Trigonal CoAu2NiIn from first principles

This crystal was modelled from CoAu2AgIn (P3m1; itself made from Au3In2 by substitution) by replacing Ag by Ni.

How was it computed?
The geometry is from PBEsol (VASP, 500 eV cutoff) under symmetry constraints. Single-point runs followed with r2SCAN (VASP). Values from the machine-learned potential MACE-MPA-0 follow a separate relaxation.

Computing times, on virtual CPUs of a shared AMD EPYC server
Method | k-points | One run
PBEsol (VASP) | 10×10×7 | not given
r2SCAN (VASP) | 10×10×7 | not given
MACE-MPA-0 | n/a | under 1 s on 1 CPU
PBEsol+DMFT (w2dynamics) | 12×12×8 | 14 min on 8 CPUs
One run is the wall time to compute the 5-atom cell from scratch, at fixed geometry with those k-points, plus any analysis of its bands, orbitals and charges, which differs between methods. DMFT's k-points and times are for primitive cells, which can have fewer atoms, and one run covers its bands and all the iterations of its loop.

A machine-learned potential finds that this structure, once disturbed, distorts and gains at least 123 meV per atom. The density of states is a broadened average over interpolated bands, and can be 20% or more from the value at the Fermi level itself. The spins were started parallel, and another order may lie lower.

Where are the atoms?
data_CoAu2NiIn
_symmetry_space_group_name_H-M 'P3m1'
_symmetry_Int_Tables_number 156
_cell_length_a 4.247
_cell_length_b 4.247
_cell_length_c 5.357
_cell_angle_alpha 90
_cell_angle_beta 90
_cell_angle_gamma 120
loop_
_atom_site_label
_atom_site_fract_x
_atom_site_fract_y
_atom_site_fract_z
Co1 0.3333 0.6667 0.8628
Ni1 0.3333 0.6667 0.3758
In1 0 0 0.6439
Au1 0 0 0.1647
Au2 0.6667 0.3333 0.9529

What does the calculation predict?
Property | Method and value
Formation energy (eV/atom) | PBEsol gives 0.272, MACE-MPA-0 gives 0.258
Spin moment per atom (μB) | PBEsol gives 0.29, r2SCAN gives 0.46
Volume per atom (Å³) | PBEsol gives 16.73, MACE-MPA-0 gives 17.76
Density of states at E_F (states/eV per atom) | PBEsol gives 1.24, r2SCAN gives 0.59

It has no band gap in PBEsol, and the states at the Fermi level are mainly Co d and Ni d. Dynamical mean-field theory (PBEsol+DMFT in w2dynamics; U = 7.3 eV and J = 0.88 eV on Co d; U = 8.5 eV and J = 0.93 eV on Ni d) describes the paramagnet at 600 K. Such results depend on U and J. The paramagnet is a metal whose quasiparticles are damped, so its mass enhancement is rough. It has a mass enhancement of 3.3 and unscreened d moments of up to 1.1 μB.

What is known of its stability?
At 0 K, MACE-MPA-0 finds it unstable, with imaginary vibration at the zone centre (down to 30i cm⁻¹). In PBEsol it is unstable against its elements.